Relaxed structures: Mo4AgCuAl10

One point defect at a time was put into Mo4AgCuAl10: Al-on-Mo antisite (site 1 of 3); Cu-on-Mo antisite (site 2 of 3); O interstitial. The perfect cell has 32 atoms. Its lattice was held, and the atoms relaxed.

Mo4AgCuAl10 (Pmmm), relaxed in r2SCAN (VASP):
{"group": "Pmmm", "cell": {"a": 3.784, "b": 7.626, "c": 8.254}, "sites": [["Ag", "1c", 0, 0, 0.5], ["Al", "2o", 0.5, 0.2504, 0], ["Al", "2s", 0.5, 0, 0.2582], ["Al", "2t", 0.5, 0.5, 0.259], ["Al", "4u", 0, 0.2548, 0.2597], ["Cu", "1g", 0, 0.5, 0.5], ["Mo", "1a", 0, 0, 0], ["Mo", "1e", 0, 0.5, 0], ["Mo", "2p", 0.5, 0.2634, 0.5]]}

Mo4AgCuAl10 (Pmmm), relaxed in PBEsol (VASP):
{"group": "Pmmm", "cell": {"a": 3.775, "b": 7.602, "c": 8.254}, "sites": [["Ag", "1c", 0, 0, 0.5], ["Al", "2o", 0.5, 0.2503, 0], ["Al", "2s", 0.5, 0, 0.2593], ["Al", "2t", 0.5, 0.5, 0.2589], ["Al", "4u", 0, 0.2546, 0.2602], ["Cu", "1g", 0, 0.5, 0.5], ["Mo", "1a", 0, 0, 0], ["Mo", "1e", 0, 0.5, 0], ["Mo", "2p", 0.5, 0.264, 0.5]]}

A neutral Al-on-Mo antisite (site 1 of 3) in Mo4AgCuAl10 (Pmmm), 32-atom cell, relaxed in r2SCAN (VASP):
{"group": "Cmmm", "cell": {"a": 7.569, "b": 16.507, "c": 7.626}, "sites": [["Ag", "4i", 0, 0.2409, 0], ["Al", "2a", 0, 0, 0], ["Al", "8n", 0, 0.1295, 0.2634], ["Al", "8n", 0, 0.3701, 0.2565], ["Al", "8o", 0.2474, 0.5, 0.253], ["Al", "8p", 0.2391, 0.3701, 0], ["Al", "8q", 0.2466, 0.3712, 0.5], ["Cu", "4j", 0, 0.247, 0.5], ["Mo", "2b", 0, 0.5, 0], ["Mo", "2c", 0, 0.5, 0.5], ["Mo", "2d", 0, 0, 0.5], ["Mo", "8m", 0.25, 0.25, 0.2646]]}

A neutral Al-on-Mo antisite (site 1 of 3) in Mo4AgCuAl10 (Pmmm), 32-atom cell, relaxed in PBEsol (VASP):
{"group": "Cmmm", "cell": {"a": 7.55, "b": 16.507, "c": 7.602}, "sites": [["Ag", "4i", 0, 0.24, 0], ["Al", "2a", 0, 0, 0], ["Al", "8n", 0, 0.13, 0.2636], ["Al", "8n", 0, 0.3696, 0.257], ["Al", "8o", 0.247, 0.5, 0.2529], ["Al", "8p", 0.2375, 0.3689, 0], ["Al", "8q", 0.2466, 0.3712, 0.5], ["Cu", "4j", 0, 0.247, 0.5], ["Mo", "2b", 0, 0.5, 0], ["Mo", "2c", 0, 0.5, 0.5], ["Mo", "2d", 0, 0, 0.5], ["Mo", "8m", 0.25, 0.25, 0.2653]]}

A neutral Cu-on-Mo antisite (site 2 of 3) in Mo4AgCuAl10 (Pmmm), 32-atom cell, relaxed in r2SCAN (VASP):
{"group": "Cmm2", "cell": {"a": 7.569, "b": 16.507, "c": 7.626}, "sites": [["Ag", "4d", 0.2274, 0.5, 0.0161], ["Al", "4e", 0, 0.1183, 0.4987], ["Al", "4e", 0, 0.119, 0.0005], ["Al", "4e", 0, 0.2469, 0.7474], ["Al", "4e", 0, 0.2552, 0.249], ["Al", "4e", 0, 0.3753, 0.9913], ["Al", "4e", 0, 0.3781, 0.5019], ["Al", "8f", 0.247, 0.1217, 0.2541], ["Al", "8f", 0.2493, 0.3813, 0.7447], ["Cu", "2b", 0, 0.5, 0.2802], ["Cu", "4d", 0.247, 0.5, 0.4928], ["Mo", "2a", 0, 0, 0.2574], ["Mo", "2a", 0, 0, 0.7455], ["Mo", "2b", 0, 0.5, 0.733], ["Mo", "4c", 0.25, 0.25, 0.5005], ["Mo", "4c", 0.25, 0.25, 0.9962]]}

A neutral Cu-on-Mo antisite (site 2 of 3) in Mo4AgCuAl10 (Pmmm), 32-atom cell, relaxed in PBEsol (VASP):
{"group": "Cmm2", "cell": {"a": 7.55, "b": 16.507, "c": 7.602}, "sites": [["Ag", "4d", 0.2283, 0.5, 0.0158], ["Al", "4e", 0, 0.1181, 0.4991], ["Al", "4e", 0, 0.1186, 0.0002], ["Al", "4e", 0, 0.2468, 0.7476], ["Al", "4e", 0, 0.2548, 0.2489], ["Al", "4e", 0, 0.3757, 0.9911], ["Al", "4e", 0, 0.3783, 0.5022], ["Al", "8f", 0.2466, 0.1216, 0.2539], ["Al", "8f", 0.2495, 0.3817, 0.745], ["Cu", "2b", 0, 0.5, 0.2788], ["Cu", "4d", 0.2467, 0.5, 0.4929], ["Mo", "2a", 0, 0, 0.2575], ["Mo", "2a", 0, 0, 0.7456], ["Mo", "2b", 0, 0.5, 0.7335], ["Mo", "4c", 0.25, 0.25, 0.5013], ["Mo", "4c", 0.25, 0.25, 0.9955]]}

A neutral O interstitial in Mo4AgCuAl10 (Pmmm), 32-atom cell, relaxed in r2SCAN (VASP):
33
Lattice="7.5687 0 0 0 -7.6255 0 -3.7844 0 -8.2537" pbc="T T T"
Al -1.848 -5.703 -8.23
Al 1.848 -5.703 -8.23
Mo 3.784 -3.942 -8.226
Mo 0 -3.74 -8.212
Mo 0 -0.057 -8.212
O 3.784 -1.863 -7.531
Al -1.885 -7.579 -6.061
Al 1.885 -7.579 -6.061
Al 0 -5.723 -6.059
Al 3.784 -5.657 -6.07
Al -1.815 -3.863 -6.061
Al 1.815 -3.863 -6.061
Al 0 -1.907 -6.137
Al 3.784 -2.11 -5.769
Mo 1.894 -5.623 -4.071
Mo 5.674 -5.623 -4.071
Mo -1.864 -2.016 -4.112
Mo 1.864 -2.016 -4.112
Ag 3.784 -0.007 -4.113
Ag 0 -7.616 -4.049
Cu 0 -3.846 -4.05
Cu 3.784 -3.84 -3.939
Al 0 -1.951 -2.181
Al 1.886 -7.612 -2.09
Al 5.682 -7.612 -2.09
Al 0 -5.679 -2.082
Al 3.784 -5.697 -2.095
Al 1.886 -3.813 -2.086
Al 5.683 -3.813 -2.086
Al 3.784 -1.925 -2.119
Al 1.803 -1.893 -0.076
Al 5.766 -1.893 -0.076
Mo 0 -7.44 -0.002

A neutral O interstitial in Mo4AgCuAl10 (Pmmm), 32-atom cell, relaxed in PBEsol (VASP):
33
Lattice="7.5501 0 0 0 -7.6016 0 -3.7751 0 -8.2537" pbc="T T T"
Al -1.836 -5.686 -8.227
Al 1.836 -5.686 -8.227
Mo 3.775 -3.925 -8.226
Mo 0 -3.718 -8.215
Mo 0 -0.068 -8.214
O 3.775 -1.854 -7.536
Al -1.887 -7.564 -6.058
Al 1.887 -7.564 -6.058
Al 0 -5.71 -6.057
Al 3.775 -5.639 -6.068
Al -1.812 -3.846 -6.066
Al 1.812 -3.846 -6.066
Al 0 -1.898 -6.132
Al 3.775 -2.097 -5.76
Mo 1.892 -5.602 -4.074
Mo 5.658 -5.602 -4.074
Cu 0 -3.84 -4.052
Mo -1.852 -2.012 -4.112
Mo 1.852 -2.012 -4.112
Ag 3.775 -0.009 -4.105
Ag 0 -7.587 -4.048
Cu 3.775 -3.824 -3.936
Al 0 -1.943 -2.174
Al 1.881 -7.588 -2.097
Al 5.669 -7.588 -2.097
Al 0 -5.662 -2.082
Al 3.775 -5.681 -2.1
Al 1.881 -3.801 -2.087
Al 5.669 -3.801 -2.087
Al 3.775 -1.917 -2.126
Al 1.815 -1.886 -0.071
Al 5.735 -1.886 -0.071
Mo 0 -7.419 -0.003
